Relaxed structures: VO2

In VO2, one V atom in 8 was replaced by Sc, Ga or Ir. All runs used one cell of 24 atoms, in which the atoms and the lattice relaxed.

VO2 (P42/mnm), spin-polarized, relaxed in HSEsol:
{"group": "P4_2/mnm", "cell": {"a": 4.49, "c": 2.83}, "sites": [["O", "4g", 0.1979, 0.1979, 0.5], ["V", "2a", 0, 0, 0]]}

Sc substituting for V in VO2 (P42/mnm), 1 in 8, spin-polarized, relaxed in r2SCAN:
{"group": "Immm", "cell": {"a": 6.395, "b": 6.47, "c": 11.566}, "sites": [["O", "4g", 0, 0.317, 0], ["O", "4h", 0, 0.3027, 0.5], ["O", "8l", 0, 0.2992, 0.2426], ["O", "8m", 0.1983, 0, 0.3741], ["O", "8m", 0.2088, 0, 0.1385], ["Sc", "2a", 0, 0, 0], ["V", "2c", 0, 0, 0.5], ["V", "4i", 0, 0, 0.2548], ["V", "4j", 0, 0.5, 0.1282], ["V", "4j", 0, 0.5, 0.3738]]}

Sc substituting for V in VO2 (P42/mnm), 1 in 8, spin-polarized, relaxed in PBEsol:
{"group": "Immm", "cell": {"a": 6.401, "b": 6.477, "c": 11.417}, "sites": [["O", "4g", 0, 0.3161, 0], ["O", "4h", 0, 0.303, 0.5], ["O", "8l", 0, 0.2984, 0.2457], ["O", "8m", 0.1987, 0, 0.3774], ["O", "8m", 0.2072, 0, 0.1397], ["Sc", "2a", 0, 0, 0], ["V", "2c", 0, 0, 0.5], ["V", "4i", 0, 0, 0.2535], ["V", "4j", 0, 0.5, 0.1286], ["V", "4j", 0, 0.5, 0.3739]]}

Sc substituting for V in VO2 (P42/mnm), 1 in 8, spin-polarized, relaxed in HSE06:
{"group": "Immm", "cell": {"a": 6.358, "b": 6.431, "c": 11.662}, "sites": [["O", "4g", 0, 0.3182, 0], ["O", "4h", 0, 0.3039, 0.5], ["O", "8l", 0, 0.3048, 0.2411], ["O", "8m", 0.1954, 0, 0.3736], ["O", "8m", 0.2091, 0, 0.1375], ["Sc", "2a", 0, 0, 0], ["V", "2c", 0, 0, 0.5], ["V", "4i", 0, 0, 0.252], ["V", "4j", 0, 0.5, 0.126], ["V", "4j", 0, 0.5, 0.373]]}

Sc substituting for V in VO2 (P42/mnm), 1 in 8, spin-polarized, relaxed in HSEsol:
{"group": "Immm", "cell": {"a": 6.312, "b": 6.382, "c": 11.578}, "sites": [["O", "4g", 0, 0.3177, 0], ["O", "4h", 0, 0.3038, 0.5], ["O", "8l", 0, 0.3039, 0.2414], ["O", "8m", 0.1963, 0, 0.3738], ["O", "8m", 0.2092, 0, 0.1377], ["Sc", "2a", 0, 0, 0], ["V", "2c", 0, 0, 0.5], ["V", "4i", 0, 0, 0.2522], ["V", "4j", 0, 0.5, 0.126], ["V", "4j", 0, 0.5, 0.3731]]}

Ga substituting for V in VO2 (P42/mnm), 1 in 8, spin-polarized, relaxed in r2SCAN:
{"group": "Immm", "cell": {"a": 6.378, "b": 6.423, "c": 11.41}, "sites": [["Ga", "2a", 0, 0, 0], ["O", "4g", 0, 0.3104, 0], ["O", "4h", 0, 0.2987, 0.5], ["O", "8l", 0, 0.2996, 0.2449], ["O", "8m", 0.1992, 0, 0.3714], ["O", "8m", 0.2045, 0, 0.1293], ["V", "2c", 0, 0, 0.5], ["V", "4i", 0, 0, 0.2539], ["V", "4j", 0, 0.5, 0.1269], ["V", "4j", 0, 0.5, 0.3759]]}

Ga substituting for V in VO2 (P42/mnm), 1 in 8, spin-polarized, relaxed in PBEsol:
{"group": "Immm", "cell": {"a": 6.386, "b": 6.43, "c": 11.277}, "sites": [["Ga", "2a", 0, 0, 0], ["O", "4g", 0, 0.3083, 0], ["O", "4h", 0, 0.2999, 0.5], ["O", "8l", 0, 0.2993, 0.2486], ["O", "8m", 0.2004, 0, 0.3746], ["O", "8m", 0.2032, 0, 0.1311], ["V", "2c", 0, 0, 0.5], ["V", "4i", 0, 0, 0.2522], ["V", "4j", 0, 0.5, 0.1262], ["V", "4j", 0, 0.5, 0.3749]]}

Ga substituting for V in VO2 (P42/mnm), 1 in 8, spin-polarized, relaxed in HSE06:
{"group": "Immm", "cell": {"a": 6.34, "b": 6.373, "c": 11.534}, "sites": [["Ga", "2a", 0, 0, 0], ["O", "4g", 0, 0.3117, 0], ["O", "4h", 0, 0.3011, 0.5], ["O", "8l", 0, 0.3048, 0.2422], ["O", "8m", 0.1957, 0, 0.3717], ["O", "8m", 0.2058, 0, 0.1292], ["V", "2c", 0, 0, 0.5], ["V", "4i", 0, 0, 0.2493], ["V", "4j", 0, 0.5, 0.1253], ["V", "4j", 0, 0.5, 0.3743]]}

Ga substituting for V in VO2 (P42/mnm), 1 in 8, spin-polarized, relaxed in HSEsol:
{"group": "Immm", "cell": {"a": 6.293, "b": 6.323, "c": 11.453}, "sites": [["Ga", "2a", 0, 0, 0], ["O", "4g", 0, 0.3109, 0], ["O", "4h", 0, 0.301, 0.5], ["O", "8l", 0, 0.304, 0.2422], ["O", "8m", 0.1965, 0, 0.3717], ["O", "8m", 0.2059, 0, 0.1292], ["V", "2c", 0, 0, 0.5], ["V", "4i", 0, 0, 0.2496], ["V", "4j", 0, 0.5, 0.1254], ["V", "4j", 0, 0.5, 0.3742]]}

Ir substituting for V in VO2 (P42/mnm), 1 in 8, spin-polarized, relaxed in r2SCAN:
{"group": "Immm", "cell": {"a": 6.452, "b": 6.469, "c": 11.359}, "sites": [["Ir", "2a", 0, 0, 0], ["O", "4e", 0.1913, 0.5, 0.5], ["O", "4f", 0.2001, 0.5, 0], ["O", "8l", 0, 0.1949, 0.3761], ["O", "8l", 0, 0.2087, 0.1315], ["O", "8m", 0.1993, 0.5, 0.2561], ["V", "2c", 0, 0, 0.5], ["V", "4i", 0, 0, 0.2464], ["V", "4j", 0, 0.5, 0.1211], ["V", "4j", 0, 0.5, 0.3701]]}

Ir substituting for V in VO2 (P42/mnm), 1 in 8, spin-polarized, relaxed in PBEsol:
{"group": "Immm", "cell": {"a": 6.445, "b": 6.472, "c": 11.186}, "sites": [["Ir", "2a", 0, 0, 0], ["O", "4e", 0.1953, 0.5, 0.5], ["O", "4f", 0.1994, 0.5, 0], ["O", "8l", 0, 0.1989, 0.3756], ["O", "8l", 0, 0.2094, 0.1314], ["O", "8m", 0.2019, 0.5, 0.2522], ["V", "2c", 0, 0, 0.5], ["V", "4i", 0, 0, 0.2481], ["V", "4j", 0, 0.5, 0.1247], ["V", "4j", 0, 0.5, 0.3729]]}
